Relaxed structures: Hf2Se3S

A uniaxial stress strained a sheet of Hf2Se3S along a shortest lattice vector. Positive strain is tensile. The atoms and the rest of the lattice relaxed, so that the only stress is the imposed one.

A sheet of Hf2Se3S, -1.6% uniaxial strain along a shortest lattice vector, relaxed in PBEsol (GPAW):
6
Lattice="3.6262 0 0 0 6.3858 0 0 0 16.2017" pbc="T T F"
Se 1.813 1.064 6.498
Se 0 4.273 6.506
Hf 0 0.015 8.109
Hf 1.813 3.181 8.117
S 0 2.123 9.512
Se 1.813 5.309 9.707

A sheet of Hf2Se3S, -0.8% uniaxial strain along a shortest lattice vector, relaxed in PBEsol (GPAW):
6
Lattice="3.6557 0 0 0 6.3762 0 0 0 16.2017" pbc="T T F"
Se 1.828 1.058 6.503
Se 0 4.262 6.511
Hf 0 0.015 8.109
Hf 1.828 3.175 8.117
S 0 2.125 9.506
Se 1.828 5.306 9.702

A sheet of Hf2Se3S, +0.8% uniaxial strain along a shortest lattice vector, relaxed in PBEsol (GPAW):
6
Lattice="3.7146 0 0 0 6.3564 0 0 0 16.2017" pbc="T T F"
Se 1.857 1.044 6.514
Se 0 4.24 6.521
Hf 0 0.014 8.11
Hf 1.857 3.164 8.116
S 0 2.13 9.494
Se 1.857 5.299 9.692

A sheet of Hf2Se3S, +1.6% uniaxial strain along a shortest lattice vector, relaxed in PBEsol (GPAW):
6
Lattice="3.7441 0 0 0 6.3463 0 0 0 16.2017" pbc="T T F"
Se 1.872 1.037 6.519
Se 0 4.229 6.526
Hf 0 0.014 8.111
Hf 1.872 3.159 8.116
S 0 2.132 9.488
Se 1.872 5.295 9.687

A sheet of Hf2Se3S, +1.6% uniaxial strain along a shortest lattice vector, other dimensions held, relaxed in PBEsol (GPAW):
6
Lattice="3.7441 0 0 0 6.3662 0 0 0 16.2017" pbc="T T F"
Se 1.872 1.042 6.522
Se 0 4.244 6.529
Hf 0 0.015 8.111
Hf 1.872 3.168 8.116
S 0 2.136 9.485
Se 1.872 5.31 9.684
